Relaxed structures: Pd2CuAl3

Films of Pd2CuAl3 were cut with (110) or (101) faces. Each has the bulk's composition, and bare surfaces. Indices refer to the conventional cell of the ordered crystal (P4/mmm). On the cubic axes of the simpler crystal in which Cu and Pd aren't told apart, (110) is of the type {110} and (101) is of the type {310}. The in-plane lattice was held at the bulk's, and all atoms relaxed.

Pd2CuAl3 (P4/mmm), relaxed in r2SCAN (VASP):
{"group": "P4/mmm", "cell": {"a": 3.03, "c": 9.011}, "sites": [["Al", "1d", 0.5, 0.5, 0.5], ["Al", "2h", 0.5, 0.5, 0.1614], ["Cu", "1a", 0, 0, 0], ["Pd", "2g", 0, 0, 0.3278]]}

Pd2CuAl3 (P4/mmm), relaxed in PBEsol (GPAW):
{"group": "P4/mmm", "cell": {"a": 3.029, "c": 9.0}, "sites": [["Al", "1d", 0.5, 0.5, 0.5], ["Al", "2h", 0.5, 0.5, 0.1619], ["Cu", "1a", 0, 0, 0], ["Pd", "2g", 0, 0, 0.3282]]}

The (110) surface of Pd2CuAl3 (P4/mmm), 8.6 Å film, relaxed in r2SCAN (VASP):
24
Lattice="9.011 0 0 0 4.2847 0 0 0 19.4341" pbc="T T F"
Al 4.506 0 6.447
Al 1.437 0 6.487
Al 7.574 0 6.487
Cu 0 2.142 6.485
Pd 2.962 2.142 6.56
Pd 6.049 2.142 6.56
Al 1.449 2.142 8.572
Al 4.506 2.142 8.58
Al 7.562 2.142 8.572
Pd 2.97 0 8.703
Pd 6.041 0 8.703
Cu 0 0 8.764
Cu 0 2.142 10.671
Pd 2.97 2.142 10.731
Pd 6.041 2.142 10.731
Al 1.449 0 10.862
Al 4.506 0 10.854
Al 7.562 0 10.862
Cu 0 0 12.949
Pd 2.962 0 12.874
Pd 6.049 0 12.874
Al 1.437 2.142 12.947
Al 7.574 2.142 12.947
Al 4.506 2.142 12.987

The (110) surface of Pd2CuAl3 (P4/mmm), 8.6 Å film, relaxed in PBEsol (GPAW):
24
Lattice="8.9991 0 0 0 4.2844 0 0 0 19.4341" pbc="T T F"
Al 4.5 0 6.434
Al 1.45 0 6.463
Al 7.549 0 6.463
Cu 0 2.142 6.493
Pd 2.961 2.142 6.572
Pd 6.038 2.142 6.572
Al 1.449 2.142 8.585
Al 4.5 2.142 8.593
Al 7.55 2.142 8.585
Cu 0 0 8.736
Pd 2.966 0 8.697
Pd 6.033 0 8.697
Cu 0 2.142 10.698
Pd 2.966 2.142 10.737
Pd 6.033 2.142 10.737
Al 1.449 0 10.849
Al 4.5 0 10.841
Al 7.55 0 10.849
Cu 0 0 12.941
Pd 2.961 0 12.862
Pd 6.038 0 12.862
Al 1.45 2.142 12.971
Al 4.5 2.142 13
Al 7.549 2.142 12.971

The (101) surface of Pd2CuAl3 (P4/mmm), 8.6 Å film, relaxed in r2SCAN (VASP):
18
Lattice="9.5067 0 0 0 3.0298 0 0 0 20.685" pbc="T T F"
Al 0.708 1.515 6.577
Pd 5.742 0 6.672
Al 3.86 1.515 7.381
Cu 8.431 0 7.467
Pd 1.945 0 8.275
Al 6.634 1.515 8.452
Al 9.424 1.515 9.309
Pd 4.737 0 9.519
Cu 7.546 0 10.342
Al 2.792 1.515 10.342
Pd 0.848 0 11.166
Al 5.668 1.515 11.376
Al 8.457 1.515 12.233
Pd 3.64 0 12.41
Cu 6.661 0 13.218
Al 1.724 1.515 13.304
Pd 9.35 0 14.013
Al 4.877 1.515 14.108

The (101) surface of Pd2CuAl3 (P4/mmm), 8.6 Å film, relaxed in PBEsol (GPAW):
18
Lattice="9.4953 0 0 0 3.0295 0 0 0 20.685" pbc="T T F"
Al 0.736 1.515 6.568
Pd 5.738 0 6.679
Cu 8.427 0 7.442
Al 3.85 1.515 7.366
Pd 1.947 0 8.3
Al 6.633 1.515 8.445
Al 9.416 1.515 9.304
Pd 4.736 0 9.514
Cu 7.537 0 10.342
Al 2.789 1.515 10.342
Pd 0.842 0 11.171
Al 5.658 1.515 11.381
Al 8.441 1.515 12.24
Pd 3.632 0 12.385
Cu 6.646 0 13.243
Al 1.728 1.515 13.319
Pd 9.336 0 14.005
Al 4.842 1.515 14.117
